Pb3Sn3SSe5 (P3m1)

The starting structure is that of PbSe (Fm-3m), with 1/6 of the Se replaced by S and 1/2 of the Pb replaced by Sn in one ordered arrangement.

How was it computed?
The geometry is from HSE06 (VASP, 450 eV cutoff) under symmetry constraints. Single-point runs followed with TPSS (VASP). Values from r2SCAN (VASP) and the machine-learned potential PET-OMat-S follow a separate relaxation.

Computing times, on virtual CPUs of a shared Intel Xeon server
Method | k-points | One run
HSE06 (VASP) | 4×4×1 | 6.1 min on 16 CPUs
r2SCAN (VASP) | 7×7×1 | 4.1 min on 2 CPUs
TPSS (VASP) | 7×7×1 | 23 min on 1 CPU
M06-SX (VASP) | 4×4×1 | 3.3 min on 16 CPUs
PET-OMat-S | n/a | under 1 s on 1 CPU
One run is the wall time to compute the 12-atom cell from scratch, at fixed geometry with those k-points, plus any analysis of its bands, orbitals and charges, which differs between methods. Semilocal runs correct the energies, forces and stresses of HSE06 (VASP) for a coarse k-mesh, and a single run's time leaves them out.

Spin-orbit coupling is left out of the properties listed below, though the crystal holds Pb. The formation energy's elemental references include the S8 molecule. The HSE06 k-mesh is coarse, which can put its gap about 0.05 eV off.

What does the calculation predict?
Band gap (eV): HSE06 gives 0.37, r2SCAN gives 0.29, TPSS gives 0.21
Formation energy (eV/atom): HSE06 gives −0.488, r2SCAN gives −0.538, PET-OMat-S gives −0.497
Volume per atom (Å³): HSE06 gives 27.96, r2SCAN gives 28.05, PET-OMat-S gives 28.44
Harmonic-mean electron mass (m_e): HSE06 gives 0.179
Harmonic-mean hole mass (m_e): HSE06 gives 0.12

In HSE06 the gap is direct; the valence edge is mainly Se p and Sn s. LMBJ in the program VASP has no result, as it failed a test of convergence.

What is known of its stability?
At 0 K, PET-OMat-S finds a vibration that is very soft or unstable.

Where are the atoms?
The crystal is trigonal (P3m1). Its primitive cell in extended XYZ format, in Å:
12
Lattice="4.2799 0 0 -2.1399 3.7065 0 0 0 21.1529" pbc="T T T"
S 2.14 1.235 12.505
Se 2.14 1.235 1.812
Se 0 0 5.48
Se 0 2.471 8.94
Se 0 0 15.837
Se 0 2.471 19.301
Sn 2.14 1.235 7.079
Sn 0 2.471 13.96
Sn 2.14 1.235 17.439
Pb 0 0 20.998
Pb 0 2.471 3.501
Pb 0 0 10.64